Relaxed structures: Ag3Cu2NiSn2

Biaxial strain was applied to Ag3Cu2NiSn2 in the (001) plane. Positive strain is tensile. Indices refer to the conventional cell of the ordered crystal (Pm). The atoms and the rest of the lattice relaxed, so that the only stress is the imposed one.

Ag3Cu2NiSn2 (Pm), -0.75% biaxial strain in the (001) plane, relaxed in PBE (VASP):
{"group": "Pm", "cell": {"a": 4.999, "b": 4.531, "c": 5.886, "beta": 90.78}, "sites": [["Ag", "1a", 0.1347, 0, 0.7321], ["Ag", "1b", 0.3104, 0.5, 0.9917], ["Ag", "1b", 0.8504, 0.5, 0.2671], ["Cu", "1a", 0.6668, 0, 0.4995], ["Cu", "1b", 0.813, 0.5, 0.7464], ["Ni", "1a", 0.2023, 0, 0.2584], ["Sn", "1a", 0.6776, 0, 0.0128], ["Sn", "1b", 0.3448, 0.5, 0.4921]]}

Ag3Cu2NiSn2 (Pm), -1.5% biaxial strain in the (001) plane, relaxed in PBE (VASP):
{"group": "Pm", "cell": {"a": 4.962, "b": 4.497, "c": 5.955, "beta": 90.74}, "sites": [["Ag", "1a", 0.1366, 0, 0.7318], ["Ag", "1b", 0.3098, 0.5, 0.9927], ["Ag", "1b", 0.8487, 0.5, 0.2675], ["Cu", "1a", 0.6684, 0, 0.4987], ["Cu", "1b", 0.8121, 0.5, 0.7442], ["Ni", "1a", 0.2012, 0, 0.26], ["Sn", "1a", 0.6799, 0, 0.0126], ["Sn", "1b", 0.3432, 0.5, 0.4924]]}

Ag3Cu2NiSn2 (Pm), -2.25% biaxial strain in the (001) plane, relaxed in PBE (VASP):
{"group": "Pm", "cell": {"a": 4.924, "b": 4.463, "c": 6.03, "beta": 90.72}, "sites": [["Ag", "1a", 0.1387, 0, 0.7317], ["Ag", "1b", 0.309, 0.5, 0.9938], ["Ag", "1b", 0.8467, 0.5, 0.2679], ["Cu", "1a", 0.6699, 0, 0.4982], ["Cu", "1b", 0.811, 0.5, 0.742], ["Ni", "1a", 0.2006, 0, 0.2615], ["Sn", "1a", 0.6827, 0, 0.0122], ["Sn", "1b", 0.3413, 0.5, 0.4927]]}

Ag3Cu2NiSn2 (Pm), -2.25% biaxial strain in the (001) plane, other dimensions held, relaxed in PBE (VASP):
{"group": "Pm", "cell": {"a": 4.924, "b": 4.463, "c": 5.828, "beta": 90.83}, "sites": [["Ag", "1a", 0.1389, 0, 0.7326], ["Ag", "1b", 0.312, 0.5, 0.9931], ["Ag", "1b", 0.8476, 0.5, 0.2666], ["Cu", "1a", 0.6675, 0, 0.5004], ["Cu", "1b", 0.8146, 0.5, 0.7463], ["Ni", "1a", 0.197, 0, 0.2571], ["Sn", "1a", 0.6792, 0, 0.0113], ["Sn", "1b", 0.3433, 0.5, 0.4926]]}
